Computed properties of CdZn3Se2Te2 (R3m)

The starting structure is that of ZnTe (F-43m), with 1/2 of the Te replaced by Se and 1/4 of the Zn replaced by Cd in one ordered arrangement.

We optimised the atoms and lattice with plane-wave HSE06 in our DFT code, keeping the symmetry. For comparison we relaxed it with r2SCAN (our DFT code) and the machine-learned potential PET-OMat-S.

Computing times, on virtual CPUs of a shared AMD EPYC server
Method | k-points | One run
HSE06 (our DFT code) | 7×7×7 | 56 s on 12 CPUs
HSE06 (VASP) | 4×4×4 | not given
r2SCAN (our DFT code) | 7×7×7 | 2 min on 1 CPU
r2SCAN+D4 (our DFT code) | 7×7×7 | 87 s on 1 CPU
HISS (our DFT code) | 4×4×4 | 82 s on 2 CPUs
PET-OMat-S | n/a | under 1 s on 1 CPU
One run is the wall time to compute the 8-atom cell from scratch, at fixed geometry with those k-points, plus any analysis of its bands, orbitals and charges, which differs between methods. Semilocal runs correct the energies, forces and stresses of HSE06 (VASP) and HISS (our DFT code) for a coarse k-mesh, and a single run's time leaves them out.

Spin-orbit coupling is left out of the properties listed below, though the crystal holds Te.

data_CdZn3Se2Te2
_symmetry_space_group_name_H-M 'R3m'
_symmetry_Int_Tables_number 160
_cell_length_a 4.269
_cell_length_b 4.269
_cell_length_c 41.812
_cell_angle_alpha 90
_cell_angle_beta 90
_cell_angle_gamma 120
loop_
_atom_site_label
_atom_site_fract_x
_atom_site_fract_y
_atom_site_fract_z
Zn1 0 0 0.1276
Zn2 0 0 0.8701
Zn3 0 0 0.6225
Se1 0 0 0.0686
Se2 0 0 0.8111
Cd1 0 0 0.3792
Te1 0 0 0.5592
Te2 0 0 0.3116

Property | HSE06 | r2SCAN | PET-OMat-S
Band gap (eV) | 1.46 | 1.05 | n/a
Formation energy (eV/atom) | −0.706 | −0.670 | −0.560
Volume per atom (Å³) | 27.49 | 27.12 | 28.11
Bulk modulus (GPa) | n/a | n/a | 44

In HSE06 the gap is direct; the valence edge is mainly Te p; the conduction edge is mainly Zn s and Se s. vdW-DF3-opt1 typically makes a semiconductor's gap 1.2 eV too narrow. VdW-DF3-opt1 in the program Quantum ESPRESSO disagrees on the band gap, giving 0.36 eV. PBEsol in our DFT code disagrees on the band gap, giving 0.53 eV.

At 0 K, PBEsol in our DFT code finds no imaginary vibration at the zone centre.